Computed properties of RuCoAg2Al6 (P3m1)

RuCoAg2Al6 was modelled from RuCoCu2Al6 (P3m1; itself made from CoCu3Al6 by substitution) by replacing Cu by Ag.

The geometry is from r2SCAN (500 eV cutoff) under symmetry constraints. Values from the hybrid HSE12, PBEsol and the machine-learned potential SevenNet-0 follow a separate relaxation.

Computing times, on virtual CPUs of a shared AMD EPYC server
Method | k-points | One run
r2SCAN | 10×10×4 | 2.1 min on 1 CPU
PBEsol | 10×10×4 | 44 s on 1 CPU
r2SCAN (second run) | 10×10×4 | 47 s on 1 CPU
HSE12 | 10×10×4 | 61 s on 8 CPUs
SevenNet-0 | n/a | under 1 s on 1 CPU
One run is the wall time to compute the 10-atom cell from scratch, at fixed geometry with those k-points, plus any analysis of its bands, orbitals and charges, which differs between methods.

The properties listed below are for a state with no moment on Co. HSE12 tends to make a metal's bands too wide and its moments too large, so a GGA is often nearer to measurement. HSE12 is a refit of the screened hybrid HSE06, with more exact exchange. The density of states is a broadened average over interpolated bands, and can be 20% or more from the value at the Fermi level itself.

Property | Method and value
Formation energy (eV/atom) | r2SCAN gives −0.301, PBEsol gives −0.318, SevenNet-0 gives −0.346
Volume per atom (Å³) | r2SCAN gives 15.82, HSE12 gives 15.70, PBEsol gives 15.69, SevenNet-0 gives 16.12
Bulk modulus (GPa) | r2SCAN gives 128, PBEsol gives 128, SevenNet-0 gives 123
Density of states at E_F (states/eV per atom) | r2SCAN gives 0.33, HSE12 gives 0.25, PBEsol gives 0.34
Shear modulus (GPa) | r2SCAN gives 71, PBEsol gives 68, SevenNet-0 gives 34
Debye temperature from elasticity (K) | r2SCAN gives 468, PBEsol gives 458, SevenNet-0 gives 331
Highest phonon at Γ (cm⁻¹) | PBEsol gives 383, SevenNet-0 gives 347

It has no band gap in r2SCAN. It has none in HSE12 either.

At 0 K, PBEsol finds no imaginary vibration at the zone centre.

The crystal is trigonal (P3m1). Its primitive cell in extended XYZ format, in Å:
10
Lattice="4.1991 0 0 -2.0995 3.6365 0 0 0 10.3587" pbc="T T T"
Al 0 0 2.025
Al 0 0 7.104
Al 0 2.424 3.465
Al 0 2.424 8.593
Al 2.1 1.212 9.97
Al 2.1 1.212 4.777
Co 0 0 4.466
Ag 0 2.424 0.92
Ag 0 2.424 6.007
Ru 0 0 9.646